Relaxed structures: Ti3Co3Ge2Si

In Ti3Co3Ge2Si, every Ti atom was replaced by Zr, Hf or Ta. Each began in the structure of Ti3Co3Ge2Si, and the atoms and the lattice relaxed within its symmetry.

Hf3Co3Ge2Si (P-6), held on the lattice of Ti3Co3Ge2Si, relaxed in PBEsol (VASP):
{"group": "P-6", "cell": {"a": 6.033, "c": 3.726}, "sites": [["Co", "3j", 0.2451, 0.0083, 0], ["Ge", "1b", 0, 0, 0.5], ["Ge", "1c", "1/3", "2/3", 0], ["Hf", "3k", 0.4323, 0.4284, 0.5], ["Si", "1e", "2/3", "1/3", 0]]}
